Relaxed structures: Ga3SiCN3

One point defect at a time was put into Ga3SiCN3: C vacancy; N-on-Ga antisite (site 1 of 3); Si interstitial. The perfect cell has 32 atoms. Its lattice was held, and the atoms relaxed.

Ga3SiCN3 (Pm), relaxed in HSE06:
{"group": "Pm", "cell": {"a": 5.136, "b": 3.148, "c": 5.458, "beta": 90.36}, "sites": [["C", "1a", 0.1169, 0, 0.3499], ["Ga", "1a", 0.5052, 0, 0.3326], ["Ga", "1a", 0.9998, 0, 0.9996], ["Ga", "1b", 0.5, 0.5, 0.8251], ["N", "1a", 0.6189, 0, 0.9936], ["N", "1b", 0.1157, 0.5, 0.8092], ["N", "1b", 0.6553, 0.5, 0.4993], ["Si", "1b", 0.0029, 0.5, 0.4995]]}

A neutral C vacancy in Ga3SiCN3 (Pm), 32-atom cell, spin-polarized, relaxed in HSE06:
31
Lattice="-5.1027 0 -5.457 5.1684 0 -5.4597 5.1356 -6.2953 -0.0014" pbc="T T T"
Ga 0.031 0 -10.753
Ga 2.668 -3.153 -9.108
Si 5.22 -4.643 -8.279
Si 0.085 -1.653 -8.278
N 3.436 -4.733 -8.191
N 3.43 -1.595 -8.177
N 5.763 -4.743 -6.569
N 0.627 -1.552 -6.568
N 0.637 -4.741 -6.468
Ga 2.606 -4.728 -6.402
Ga 7.737 -4.722 -6.421
Ga -2.53 -1.567 -6.4
Ga 2.602 -1.573 -6.42
Ga 5.169 -3.158 -5.487
N -1.919 -3.148 -5.497
Ga 0.034 -3.137 -5.486
N 3.217 -3.147 -5.499
Ga 0.011 0 -5.473
N 3.18 0 -5.487
N -1.963 0 -5.445
C 5.782 -3.231 -3.575
C 0.646 -3.065 -3.574
Ga 2.635 -3.143 -3.65
Ga -2.596 0 -3.567
C 0.621 0 -3.553
Ga 2.609 0 -3.64
Si 5.172 -4.755 -2.71
N 3.397 -4.701 -2.718
N 3.403 -1.563 -2.733
Si 0.036 -1.54 -2.708
N 0.605 -1.554 -1.01

A neutral C vacancy in Ga3SiCN3 (Pm), 32-atom cell, spin-polarized, relaxed in PBEsol:
31
Lattice="-5.1116 0 -5.4542 5.174 0 -5.4538 5.1428 -6.2917 0.0002" pbc="T T T"
Ga 0.034 0 -10.735
Ga 2.665 -3.153 -9.1
Si 5.233 -4.649 -8.277
Si 0.09 -1.643 -8.277
N 3.44 -4.732 -8.186
N 3.425 -1.592 -8.171
N 5.772 -4.743 -6.557
N 0.629 -1.549 -6.557
N 0.639 -4.738 -6.46
Ga 2.607 -4.725 -6.398
Ga 7.745 -4.72 -6.41
Ga -2.536 -1.567 -6.398
Ga 2.602 -1.572 -6.411
Ga 5.176 -3.157 -5.48
N -1.919 -3.146 -5.493
Ga 0.033 -3.135 -5.48
N 3.224 -3.146 -5.492
Ga 0.008 0 -5.464
N 3.189 0 -5.478
N -1.966 0 -5.441
C 5.792 -3.228 -3.574
C 0.649 -3.063 -3.574
Ga 2.634 -3.139 -3.646
Ga -2.625 0 -3.571
C 0.621 0 -3.554
Ga 2.604 0 -3.635
Si 5.176 -4.752 -2.708
N 3.394 -4.699 -2.717
N 3.409 -1.559 -2.732
Si 0.033 -1.539 -2.708
N 0.608 -1.554 -1.006

A neutral C vacancy in Ga3SiCN3 (Pm), 32-atom cell, spin-polarized, relaxed in r2SCAN:
31
Lattice="-5.1119 0 -5.4565 5.1734 0 -5.4553 5.1426 -6.2897 0.0006" pbc="T T T"
Ga 0.03 0 -10.742
Ga 2.664 -3.151 -9.103
Si 5.227 -4.64 -8.275
Si 0.084 -1.65 -8.275
N 3.439 -4.729 -8.187
N 3.43 -1.593 -8.173
N 5.771 -4.739 -6.562
N 0.628 -1.55 -6.563
N 0.637 -4.736 -6.467
Ga 2.606 -4.724 -6.399
Ga 7.746 -4.718 -6.414
Ga -2.536 -1.566 -6.399
Ga 2.603 -1.572 -6.414
Ga 5.175 -3.156 -5.481
N -1.92 -3.145 -5.495
Ga 0.033 -3.134 -5.482
N 3.223 -3.145 -5.494
Ga 0.008 0 -5.467
N 3.185 0 -5.482
N -1.967 0 -5.443
C 5.79 -3.228 -3.573
C 0.647 -3.061 -3.574
Ga 2.634 -3.139 -3.647
Ga -2.615 0 -3.568
C 0.62 0 -3.553
Ga 2.607 0 -3.638
Si 5.175 -4.751 -2.708
N 3.399 -4.697 -2.717
N 3.409 -1.561 -2.731
Si 0.033 -1.539 -2.709
N 0.606 -1.554 -1.011

A neutral N-on-Ga antisite (site 1 of 3) in Ga3SiCN3 (Pm), 32-atom cell, spin-polarized, relaxed in HSE06:
32
Lattice="-5.1027 0 -5.457 5.1684 0 -5.4597 5.1356 -6.2953 -0.0014" pbc="T T T"
N -0.279 0 -10.407
C 0.443 0 -9.178
Ga 2.641 -3.144 -9.103
N 3.418 -4.692 -8.157
Si 5.183 -4.666 -8.204
Si 0.047 -1.629 -8.203
N 3.395 -1.534 -8.21
N 5.853 -4.787 -6.555
N 0.667 -4.589 -6.609
N 0.718 -1.508 -6.554
Ga 2.536 -4.712 -6.397
Ga 7.839 -4.701 -6.407
Ga -2.599 -1.583 -6.395
Ga 2.703 -1.594 -6.406
Ga 0.063 -3.169 -5.52
N 3.24 -3.159 -5.48
N -1.895 -3.137 -5.479
Ga 5.199 -3.127 -5.521
N -1.928 0 -5.521
Ga 0.028 0 -5.494
N 3.509 0 -5.261
Ga -2.574 0 -3.721
Ga 2.608 -3.151 -3.644
C 0.613 -3.147 -3.619
C 5.749 -3.148 -3.621
C 0.629 0 -3.593
Ga 2.591 0 -3.496
N 3.362 -4.762 -2.751
Si 5.181 -4.719 -2.752
Si 0.046 -1.576 -2.75
N 3.385 -1.604 -2.699
N 0.634 -1.706 -1.15

A neutral N-on-Ga antisite (site 1 of 3) in Ga3SiCN3 (Pm), 32-atom cell, spin-polarized, relaxed in PBEsol:
32
Lattice="-5.1116 0 -5.4542 5.174 0 -5.4538 5.1428 -6.2917 0.0002" pbc="T T T"
N -0.242 0 -10.455
C 0.438 0 -9.195
Ga 2.636 -3.141 -9.089
Si 5.189 -4.673 -8.202
Si 0.047 -1.619 -8.202
N 3.393 -1.531 -8.201
N 3.416 -4.69 -8.15
N 0.663 -4.594 -6.592
N 5.859 -4.783 -6.543
N 0.716 -1.509 -6.543
Ga 2.542 -4.71 -6.389
Ga 7.849 -4.714 -6.386
Ga -2.601 -1.581 -6.39
Ga 2.707 -1.578 -6.386
Ga 0.059 -3.158 -5.508
N 3.245 -3.158 -5.471
N -1.898 -3.133 -5.471
Ga 5.202 -3.134 -5.508
N -1.931 0 -5.513
Ga 0.025 0 -5.485
N 3.521 0 -5.26
Ga -2.603 0 -3.716
Ga 2.605 -3.151 -3.635
C 0.615 -3.142 -3.611
C 5.758 -3.149 -3.611
C 0.633 0 -3.59
Ga 2.597 0 -3.509
Si 5.181 -4.721 -2.752
Si 0.038 -1.571 -2.753
N 3.362 -4.761 -2.747
N 3.385 -1.602 -2.696
N 0.632 -1.698 -1.138

A neutral N-on-Ga antisite (site 1 of 3) in Ga3SiCN3 (Pm), 32-atom cell, spin-polarized, relaxed in r2SCAN:
32
Lattice="-5.1119 0 -5.4565 5.1734 0 -5.4553 5.1426 -6.2897 0.0006" pbc="T T T"
N -0.256 0 -10.443
C 0.442 0 -9.177
Ga 2.636 -3.14 -9.095
N 3.418 -4.687 -8.152
Si 5.185 -4.667 -8.201
Si 0.042 -1.623 -8.202
N 3.397 -1.532 -8.202
N 0.668 -4.584 -6.603
N 5.856 -4.781 -6.549
N 0.714 -1.509 -6.549
Ga 2.542 -4.708 -6.391
Ga 7.847 -4.707 -6.393
Ga -2.601 -1.581 -6.392
Ga 2.704 -1.582 -6.393
Ga 0.059 -3.163 -5.511
N 3.243 -3.155 -5.475
N -1.899 -3.134 -5.475
Ga 5.201 -3.127 -5.51
N -1.931 0 -5.516
Ga 0.027 0 -5.488
N 3.501 0 -5.264
Ga -2.59 0 -3.719
C 0.613 -3.143 -3.613
Ga 2.606 -3.15 -3.639
C 5.756 -3.146 -3.613
C 0.632 0 -3.59
Ga 2.596 0 -3.505
Si 5.183 -4.718 -2.75
Si 0.041 -1.572 -2.751
N 3.367 -4.758 -2.747
N 3.387 -1.603 -2.696
N 0.638 -1.706 -1.147

A neutral Si interstitial in Ga3SiCN3 (Pm), 32-atom cell, relaxed in HSE06:
33
Lattice="-5.1027 0 -5.457 5.1684 0 -5.4597 5.1356 -6.2953 -0.0014" pbc="T T T"
Si 1.017 -1.148 -9.843
Ga 2.711 -3.134 -9.159
C 0.919 -0.053 -8.378
N 3.465 -4.723 -8.233
N 3.511 -1.613 -8.228
Si 5.246 -4.734 -8.127
Si -0.027 -1.564 -7.859
N 0.686 -4.735 -6.621
Ga 2.646 -4.708 -6.451
Ga 7.696 -4.68 -6.493
Ga 2.537 -1.561 -6.504
N 5.764 -4.616 -6.441
N 0.593 -1.706 -6.281
Ga -2.559 -1.534 -6.243
N 8.243 -6.272 -5.609
Ga 5.079 -3.082 -5.59
N 3.34 -6.179 -5.51
Ga 5.253 -6.241 -5.485
N -1.883 -3.21 -5.525
N 3.18 -3.096 -5.536
Ga 0.029 -3.322 -5.437
Ga 7.813 -6.288 -3.686
Ga 2.649 -3.107 -3.667
Ga 2.855 -6.261 -3.599
C 5.812 -6.26 -3.609
C 0.679 -3.264 -3.617
C 5.774 -2.983 -3.558
Si 0.094 -1.644 -2.921
Si 5.223 -4.659 -2.822
N 3.468 -4.64 -2.762
N 3.365 -1.542 -2.669
N 0.643 -1.686 -1.33
Ga -0.185 -0.071 -0.477

A neutral Si interstitial in Ga3SiCN3 (Pm), 32-atom cell, relaxed in PBEsol:
33
Lattice="-5.1116 0 -5.4542 5.174 0 -5.4538 5.1428 -6.2917 0.0002" pbc="T T T"
Si 1.029 -1.151 -9.845
Ga 2.704 -3.138 -9.148
C 0.923 -0.053 -8.366
N 3.465 -4.722 -8.224
N 3.509 -1.613 -8.223
Si 5.251 -4.732 -8.121
Si -0.029 -1.566 -7.856
N 0.692 -4.73 -6.614
Ga 7.702 -4.676 -6.485
Ga 2.536 -1.557 -6.501
Ga 2.647 -4.705 -6.442
N 5.771 -4.611 -6.429
N 0.593 -1.709 -6.268
Ga -2.561 -1.534 -6.248
N 8.254 -6.266 -5.598
Ga 5.082 -3.076 -5.576
N 3.345 -6.178 -5.502
Ga 5.26 -6.239 -5.48
N -1.886 -3.206 -5.52
N 3.182 -3.091 -5.529
Ga 0.025 -3.328 -5.429
Ga 7.818 -6.285 -3.68
Ga 2.643 -3.105 -3.664
Ga 2.854 -6.252 -3.591
C 5.822 -6.257 -3.608
C 0.68 -3.264 -3.616
C 5.782 -2.983 -3.557
Si 0.092 -1.642 -2.928
Si 5.233 -4.657 -2.823
N 3.471 -4.633 -2.757
N 3.364 -1.542 -2.669
N 0.645 -1.684 -1.33
Ga -0.185 -0.063 -0.471

A neutral Si interstitial in Ga3SiCN3 (Pm), 32-atom cell, relaxed in r2SCAN:
33
Lattice="-5.1119 0 -5.4565 5.1734 0 -5.4553 5.1426 -6.2897 0.0006" pbc="T T T"
Si 1.011 -1.154 -9.838
Ga 2.709 -3.133 -9.152
C 0.911 -0.05 -8.377
N 3.467 -4.719 -8.226
N 3.513 -1.611 -8.224
Si 5.25 -4.727 -8.122
Si -0.032 -1.562 -7.855
N 0.686 -4.733 -6.617
Ga 7.706 -4.672 -6.485
Ga 2.541 -1.56 -6.498
Ga 2.646 -4.703 -6.446
N 5.773 -4.607 -6.436
N 0.595 -1.704 -6.278
Ga -2.569 -1.53 -6.239
N 8.254 -6.265 -5.602
Ga 5.085 -3.073 -5.584
N 3.349 -6.171 -5.508
Ga 5.26 -6.233 -5.479
N -1.884 -3.205 -5.522
N 3.185 -3.093 -5.53
Ga 0.028 -3.321 -5.434
Ga 7.819 -6.283 -3.679
Ga 2.646 -3.106 -3.663
Ga 2.844 -6.258 -3.602
C 5.822 -6.255 -3.609
C 0.679 -3.261 -3.619
C 5.784 -2.984 -3.551
Si 0.091 -1.641 -2.926
Si 5.227 -4.66 -2.819
N 3.47 -4.64 -2.762
N 3.368 -1.542 -2.663
N 0.646 -1.684 -1.339
Ga -0.184 -0.073 -0.468
